PdPt5Ag4 (P2/m)

This crystal was built from Pd3Ag2 (R-3m) by replacing 83.3% of the Pd by Pt in an ordered pattern.

Method
Structure relaxed by r2SCAN in a DFT program. Relaxed separately: the hybrid HSE06 and PBEsol.

Computing times, on virtual CPUs of a shared Intel Xeon server
Method | k-points | One run
r2SCAN | 11×6×3 | 2.4 min on 2 CPUs
PBEsol | 11×6×3 | 3.7 min on 1 CPU
r2SCAN+rVV10 | 11×6×3 | 2.4 min on 1 CPU
HSE06 | 10×6×3 | 2.5 min on 8 CPUs
One run is the wall time to compute the 10-atom cell from scratch, at fixed geometry with those k-points, plus any analysis of its bands, orbitals and charges, which differs between methods.

HSE06 tends to make a metal's bands too wide and its moments too large, so a GGA is often nearer to measurement. The density of states is a broadened average over interpolated bands, and can be 20% or more from the value at the Fermi level itself.

Structure
data_PdPt5Ag4
_symmetry_space_group_name_H-M 'P2/m'
_symmetry_Int_Tables_number 10
_cell_length_a 4.823
_cell_length_b 2.794
_cell_length_c 11.851
_cell_angle_alpha 90
_cell_angle_beta 97.65
_cell_angle_gamma 90
loop_
_atom_site_label
_atom_site_fract_x
_atom_site_fract_y
_atom_site_fract_z
Pt1 0 0 0
Pd1 0.5 0.5 0
Pt2 0.1001 0.5 0.8051
Pt3 0.4004 0 0.1957
Ag1 0.1995 0 0.6033
Ag2 0.3003 0.5 0.3975

Properties
Property | Method and value
Formation energy (eV/atom) | r2SCAN gives −0.031, HSE06 gives −0.031, PBEsol gives −0.019
Volume per atom (Å³) | r2SCAN gives 15.83, HSE06 gives 15.83, PBEsol gives 15.45
Bulk modulus (GPa) | PBEsol gives 202
Density of states within 0.4 eV of E_F (states/eV per atom) | r2SCAN gives 0.84, HSE06 gives 0.60, PBEsol gives 0.90
Shear modulus (GPa) | PBEsol gives 62
Debye temperature from elasticity (K) | PBEsol gives 262

It has no band gap in r2SCAN, and the states at the Fermi level are mainly Pt d and Pd d. It has none in HSE06 either.

Stability
At 0 K, r2SCAN finds no imaginary vibration at the zone centre. Its r2SCAN energy of mixing from Pd3Ag2 and Pt3Ag2 in the R-3m structure is −15 meV/atom.